Relaxed structures: Y4CdAs4S

Films of Y4CdAs4S with (11-20) faces were cut to different thicknesses. Each has the bulk's composition, and bare surfaces. Indices refer to the conventional cell of the ordered crystal (R3m). The in-plane lattice was held at the bulk's, and all atoms relaxed.

The (11-20) surface of Y4CdAs4S (R3m), 4.5 Å film, relaxed in PBE (Quantum ESPRESSO):
20
Lattice="18.6158 -0.0005 0 -1.0972 7.7514 0 0 0 15.2589" pbc="T T F"
S 1.252 2.859 6.551
As 15.742 4.622 6.592
As 12.61 0.416 6.849
As 3.973 7.22 6.8
As 8.282 3.845 6.867
Cd 17.44 2.641 7.207
Y 13.693 6.407 7.409
Y 10.465 2.138 7.534
Y 2.38 5.009 7.606
Y 6.135 5.536 7.598
Y 2.928 1.133 7.653
Y 6.684 1.66 7.661
Y 9.917 6.014 7.725
Y 14.241 2.532 7.85
Cd 16.891 6.516 8.052
As 12.062 4.292 8.409
As 7.733 7.721 8.392
As 4.522 3.344 8.459
As 16.291 0.746 8.667
S 0.703 6.735 8.707

The (11-20) surface of Y4CdAs4S (R3m), 6.8 Å film, relaxed in PBE (Quantum ESPRESSO):
30
Lattice="18.6158 -0.0005 0 -1.0972 7.7514 0 0 0 17.5178" pbc="T T F"
As 15.252 3.665 6.338
As 12.157 0.398 6.401
As 4.359 1.758 6.434
As 7.671 4.972 6.381
Y 10.346 5.524 6.637
Y 14.827 0.97 6.661
Y 7.03 2.328 6.678
S 0.118 6.504 6.746
Y 2.631 6.876 6.683
Cd 17.666 4.163 7.106
Cd 0.111 0.096 8.759
As 8.312 1.049 8.759
Y 11.125 1.446 8.759
S 0.603 2.702 8.759
Y 3.257 2.822 8.759
As 11.532 4.243 8.759
Y 14.318 4.714 8.759
As 3.889 5.574 8.759
Y 6.685 6.019 8.759
As 15.001 7.469 8.759
Cd 17.666 4.163 10.412
Y 7.03 2.328 10.84
S 0.118 6.504 10.772
Y 2.631 6.876 10.835
Y 14.827 0.97 10.857
Y 10.346 5.524 10.88
As 12.157 0.398 11.117
As 4.359 1.758 11.084
As 7.671 4.972 11.136
As 15.252 3.665 11.179

The (11-20) surface of Y4CdAs4S (R3m), 9.0 Å film, relaxed in PBE (Quantum ESPRESSO):
40
Lattice="18.6158 -0.0005 0 -1.0972 7.7514 0 0 0 19.7767" pbc="T T F"
As 15.295 3.718 6.284
As 12.158 0.454 6.364
As 4.322 1.739 6.399
As 7.655 4.996 6.351
Y 14.815 1.047 6.683
Y 6.968 2.377 6.724
Y 10.312 5.602 6.68
Y 2.604 6.863 6.755
S 0.116 6.407 6.901
Cd 17.65 4.033 7.288
Y 11.063 1.553 8.651
Y 3.222 2.851 8.676
Y 14.329 4.786 8.661
Y 6.639 6.073 8.678
Cd 0.038 0.008 8.774
As 8.288 1.074 8.759
S 0.596 2.633 8.823
As 11.556 4.314 8.765
As 3.872 5.572 8.828
As 14.928 7.533 8.812
As 4.421 1.696 10.949
As 12.104 0.439 11.012
As 15.477 3.657 10.964
Cd -0.51 3.884 11.003
As 7.74 4.95 11.017
S 0.047 6.509 10.953
Y 14.878 0.91 11.115
Y 7.188 2.198 11.098
Y 10.515 5.429 11.126
Y 2.673 6.726 11.101
Cd 18.199 0.158 12.489
S 0.665 2.532 12.875
Y 3.152 2.988 13.022
Y 10.86 1.726 13.097
Y 14.266 4.922 13.093
Y 6.42 6.252 13.053
As 8.204 1.12 13.426
As 11.609 4.33 13.412
As 3.773 5.614 13.378
As 14.747 7.594 13.493
